Tetragonal Ni9GeSb2 from first principles

The starting structure is a calculated one from the Alexandria database (agm005833432).

The geometry is from r2SCAN (our DFT code, 500 eV cutoff) under symmetry constraints. Values from the hybrid HSE06 (our DFT code), PBEsol (our DFT code) and the machine-learned potential PET-OMat-S follow a separate relaxation.

Computing times, on virtual CPUs of a shared AMD EPYC server
Method | k-points | One run
r2SCAN (our DFT code) | 10×10×3 | 56 s on 1 CPU
r2SCAN (VASP) | 10×10×3 | not given
PBEsol (our DFT code) | 10×10×3 | 46 s on 1 CPU
MVS (VASP) | 10×10×3 | not given
r2SCAN (our DFT code, second run) | 10×10×3 | 38 s on 1 CPU
HSE06 (our DFT code) | 10×10×3 | 55 s on 12 CPUs
PET-OMat-S | n/a | under 1 s on 1 CPU
PBEsol+DMFT (w2dynamics) | 10×10×4 | not given
One run is the wall time to compute the 12-atom cell from scratch, at fixed geometry with those k-points, plus any analysis of its bands, orbitals and charges, which differs between methods. DMFT's k-points and times are for primitive cells, which can have fewer atoms, and one run covers its bands and all the iterations of its loop.

The properties listed below are for a state with no moment on Ni. HSE06 tends to make a metal's bands too wide and its moments too large, so a GGA is often nearer to measurement. The density of states is a broadened average over interpolated bands, and can be 20% or more from the value at the Fermi level itself. The k-mesh alone can make changes of about 3% in the density of states, so its trend here is hardly resolved.

{"space_group": "P4/mmm (No. 123)", "abc_angstrom": [3.648, 3.648, 10.869], "angles": [90, 90, 90], "sites": [["Ni", "1a", 0, 0, 0], ["Ni", "2e", 0, 0.5, 0.5], ["Ni", "2g", 0, 0, 0.3291], ["Ni", "4i", 0, 0.5, 0.1564], ["Ge", "1c", 0.5, 0.5, 0], ["Sb", "2h", 0.5, 0.5, 0.3279]]}

Property | Method and value
Formation energy (eV/atom) | r2SCAN gives −0.134, HSE06 gives −0.177, PBEsol gives −0.222, PET-OMat-S gives −0.182
Volume per atom (Å³) | r2SCAN gives 12.06, HSE06 gives 11.97, PBEsol gives 11.95, PET-OMat-S gives 12.38
Bulk modulus (GPa) | PBEsol gives 201, PET-OMat-S gives 175
Density of states within 0.4 eV of E_F (states/eV per atom) | r2SCAN gives 0.69, HSE06 gives 0.43, PBEsol gives 0.69
Shear modulus (GPa) | PBEsol gives 81, PET-OMat-S gives 72
Debye temperature from elasticity (K) | PBEsol gives 420, PET-OMat-S gives 397

It has no band gap in r2SCAN, and the states at the Fermi level are mainly Ni d. It has none in HSE06 either. Dynamical mean-field theory (PBEsol+DMFT in w2dynamics; U = 8.5 eV and J = 0.93 eV on Ni d; a static U of 2 eV on Sb p) describes the paramagnet at 600 K. Such results depend on U and J, and some true Mott insulators stay metals. The paramagnet is a Fermi liquid. It has a mass enhancement of 1.4 and no large unscreened d moment.

At 0 K, PBEsol finds no imaginary vibration at the zone centre.